Magnetic moments of GdTaO4 (P2/c)

The starting structure is Materials Project mp-4875.

Method
VASP relaxed the atoms and the lattice in PBE+U, with PBE PAW potentials (O, Gd, Ta_pv), a 520 eV cutoff, Gaussian smearing of 0.05 eV, U = 6 eV on Gd f and 5×4×4 k-points along the computed cell's own vectors. The spins are collinear and spin–orbit coupling is left out, so no moment has an orbital part. An atom's moment is the part within a sphere round it, so the atoms' moments needn't add up to the cell's. In a test, a search of spin orders like the one below ended with antiparallel spins for three in four known antiferromagnets, and with parallel ones for seven in eight ferromagnets.

Computing times, on virtual CPUs of a shared server
Method | k-points | Work | Runs | Total CPU time
PBE+U (VASP) | 5×4×4 | 1 cell of 12 atoms, relaxed | 6 | 5.3 h
A total includes any relaxation, mostly from another method's geometry, and further runs for band edges, spin states, other properties or references, whose cells and meshes can differ.

The PBE+U formation energy is against the pure elements, each relaxed by the same method. It includes the fitted corrections of Wang et al. (2021) that the Materials Project uses: −0.687 eV for each O. In a test on known compounds, such values lay typically 0.05 eV per atom from measured enthalpies, and over 0.18 in one case of ten. It doesn't show whether the crystal is stable against other compounds.

Structure
The crystal is monoclinic, P2/c (No. 13), with a = 5.208 Å, b = 5.588 Å, c = 5.398 Å, β = 96.7°. These and the sites are of the conventional cell, and the computed one has 12 atoms.

Element | Site | Position | Spin moment in PBE+U (μB)
O | 4g | 0.7278, 0.4353, 0.0044 | −0.01
O | 4g | 0.2522, 0.0905, 0.1056 | −0.01
Gd | 2e | 0, 0.2328, 3/4 | 6.84
Ta | 2f | 1/2, 0.3109, 1/4 | 0.00

Results
Net spin moment of the 12-atom cell: PBE+U gives 14.00 μB
Formation energy: PBE+U gives −3.696 eV/atom
Volume: PBE+U gives 13.00 Å³ per atom

In PBE+U the state given has parallel spins, and a gap at the computed k-points. Its spins started with sizes of 7 μB on Gd. The crystal was first relaxed from a start with parallel spins, and two other patterns of signs were then tried at that geometry. The first state is the one given. The nearest other had antiparallel spins that cancel, and lay within 1 meV per atom of Gd of it, above or below. So small a difference leaves the true order open. The relaxation kept the symmetry of the atoms and their starting spins. Any distortions of under 0.02 Å were then averaged out.